Relaxed structures: Ti3HfCN3

One point defect at a time was put into strained Ti3HfCN3: N vacancy (site 3 of 3); Ti vacancy (site 1 of 3); Hf vacancy. The perfect cell has 32 atoms. Its lattice was held, and the atoms relaxed.

Ti3HfCN3 (R3m), under +4.5% of biaxial strain in the (0001) plane, relaxed in r2SCAN:
{"group": "R3m", "cell": {"a": 3.188, "c": 29.319}, "sites": [["C", "3a", 0, 0, 0.1241], ["Hf", "3a", 0, 0, 0.2504], ["N", "3a", 0, 0, 0.3744], ["N", "3a", 0, 0, 0.627], ["N", "3a", 0, 0, 0.8747], ["Ti", "3a", 0, 0, 0.0034], ["Ti", "3a", 0, 0, 0.4962], ["Ti", "3a", 0, 0, 0.7498]]}

A neutral N vacancy (site 3 of 3) in Ti3HfCN3 (R3m), under +4.5% of biaxial strain in the (0001) plane, 32-atom cell, relaxed in PBEsol:
{"group": "R3m", "cell": {"a": 6.376, "c": 28.93}, "sites": [["C", "3a", 0, 0, 0.3763], ["C", "9b", 0.0002, 0.5001, 0.376], ["Hf", "3a", 0, 0, 0.2495], ["Hf", "9b", 0.0051, 0.5025, 0.2502], ["N", "3a", 0, 0, 0.1252], ["N", "3a", 0, 0, 0.6251], ["N", "9b", 0.0005, 0.5002, 0.8725], ["N", "9b", 0.1669, 0.3337, 0.9594], ["N", "9b", 0.1691, 0.3382, 0.4596], ["Ti", "3a", 0, 0, 0.0037], ["Ti", "3a", 0, 0, 0.4965], ["Ti", "3a", 0, 0, 0.7509], ["Ti", "9b", 0.0027, 0.5014, 0.0034], ["Ti", "9b", 0.1684, 0.3368, 0.0833], ["Ti", "9b", 0.1754, 0.3509, 0.829]]}

A neutral N vacancy (site 3 of 3) in Ti3HfCN3 (R3m), under +4.5% of biaxial strain in the (0001) plane, 32-atom cell, relaxed in r2SCAN:
{"group": "R3m", "cell": {"a": 6.376, "c": 29.319}, "sites": [["C", "3a", 0, 0, 0.3763], ["C", "9b", 0.1667, 0.3334, 0.7092], ["Hf", "3a", 0, 0, 0.2495], ["Hf", "9b", 0.0035, 0.5017, 0.2499], ["N", "3a", 0, 0, 0.1256], ["N", "3a", 0, 0, 0.6247], ["N", "9b", 0.1667, 0.3333, 0.2061], ["N", "9b", 0.1674, 0.3349, 0.959], ["N", "9b", 0.1691, 0.3383, 0.4597], ["Ti", "3a", 0, 0, 0.004], ["Ti", "3a", 0, 0, 0.4963], ["Ti", "3a", 0, 0, 0.7507], ["Ti", "9b", 0.0025, 0.5013, 0.0035], ["Ti", "9b", 0.1682, 0.3364, 0.0832], ["Ti", "9b", 0.1747, 0.3493, 0.8293]]}

A neutral Ti vacancy (site 1 of 3) in Ti3HfCN3 (R3m), under +4.5% of biaxial strain in the (0001) plane, 32-atom cell, relaxed in PBEsol:
{"group": "R3m", "cell": {"a": 6.376, "c": 28.93}, "sites": [["C", "3a", 0, 0, 0.8768], ["C", "9b", 0.167, 0.334, 0.2093], ["Hf", "3a", 0, 0, 0.7515], ["Hf", "9b", 0.0055, 0.5028, 0.7473], ["N", "3a", 0, 0, 0.1245], ["N", "3a", 0, 0, 0.3722], ["N", "3a", 0, 0, 0.6262], ["N", "9b", 0.006, 0.503, 0.1257], ["N", "9b", 0.0152, 0.5076, 0.3754], ["N", "9b", 0.1748, 0.3497, 0.9582], ["Ti", "3a", 0, 0, 0.2479], ["Ti", "3a", 0, 0, 0.5038], ["Ti", "9b", 0.0012, 0.5006, 0.504], ["Ti", "9b", 0.0075, 0.5038, 0.9948], ["Ti", "9b", 0.1707, 0.3413, 0.5855]]}

A neutral Ti vacancy (site 1 of 3) in Ti3HfCN3 (R3m), under +4.5% of biaxial strain in the (0001) plane, 32-atom cell, relaxed in r2SCAN:
{"group": "R3m", "cell": {"a": 6.376, "c": 29.319}, "sites": [["C", "3a", 0, 0, 0.8767], ["C", "9b", 0.1669, 0.3338, 0.2091], ["Hf", "3a", 0, 0, 0.7514], ["Hf", "9b", 0.0057, 0.5029, 0.7472], ["N", "3a", 0, 0, 0.124], ["N", "3a", 0, 0, 0.3725], ["N", "3a", 0, 0, 0.6265], ["N", "9b", 0.0061, 0.503, 0.1253], ["N", "9b", 0.0151, 0.5076, 0.3761], ["N", "9b", 0.1756, 0.3512, 0.9583], ["Ti", "3a", 0, 0, 0.2477], ["Ti", "3a", 0, 0, 0.504], ["Ti", "9b", 0.0014, 0.5007, 0.5044], ["Ti", "9b", 0.0086, 0.5043, 0.9945], ["Ti", "9b", 0.1706, 0.3412, 0.5854]]}

A neutral Hf vacancy in Ti3HfCN3 (R3m), under +4.5% of biaxial strain in the (0001) plane, 32-atom cell, relaxed in PBEsol:
{"group": "R3m", "cell": {"a": 6.376, "c": 28.93}, "sites": [["C", "3a", 0, 0, 0.8751], ["C", "9b", 0.0026, 0.5013, 0.8759], ["Hf", "9b", 0.1674, 0.3349, 0.0836], ["N", "3a", 0, 0, 0.1252], ["N", "3a", 0, 0, 0.3734], ["N", "3a", 0, 0, 0.6262], ["N", "9b", 0.0156, 0.5078, 0.1273], ["N", "9b", 0.1677, 0.3353, 0.9589], ["N", "9b", 0.1743, 0.3486, 0.7039], ["Ti", "3a", 0, 0, 0.2503], ["Ti", "3a", 0, 0, 0.5041], ["Ti", "3a", 0, 0, 0.9949], ["Ti", "9b", 0.0012, 0.5006, 0.2502], ["Ti", "9b", 0.0088, 0.5044, 0.5017], ["Ti", "9b", 0.1735, 0.347, 0.3322]]}

A neutral Hf vacancy in Ti3HfCN3 (R3m), under +4.5% of biaxial strain in the (0001) plane, 32-atom cell, relaxed in r2SCAN:
{"group": "R3m", "cell": {"a": 6.376, "c": 29.319}, "sites": [["C", "3a", 0, 0, 0.875], ["C", "9b", 0.0028, 0.5014, 0.8759], ["Hf", "9b", 0.1675, 0.3351, 0.0836], ["N", "3a", 0, 0, 0.1247], ["N", "3a", 0, 0, 0.3739], ["N", "3a", 0, 0, 0.6264], ["N", "9b", 0.0171, 0.5086, 0.1272], ["N", "9b", 0.1676, 0.3352, 0.959], ["N", "9b", 0.175, 0.35, 0.7039], ["Ti", "3a", 0, 0, 0.25], ["Ti", "3a", 0, 0, 0.5039], ["Ti", "3a", 0, 0, 0.9952], ["Ti", "9b", 0.0012, 0.5006, 0.25], ["Ti", "9b", 0.0088, 0.5044, 0.5018], ["Ti", "9b", 0.1735, 0.347, 0.3324]]}
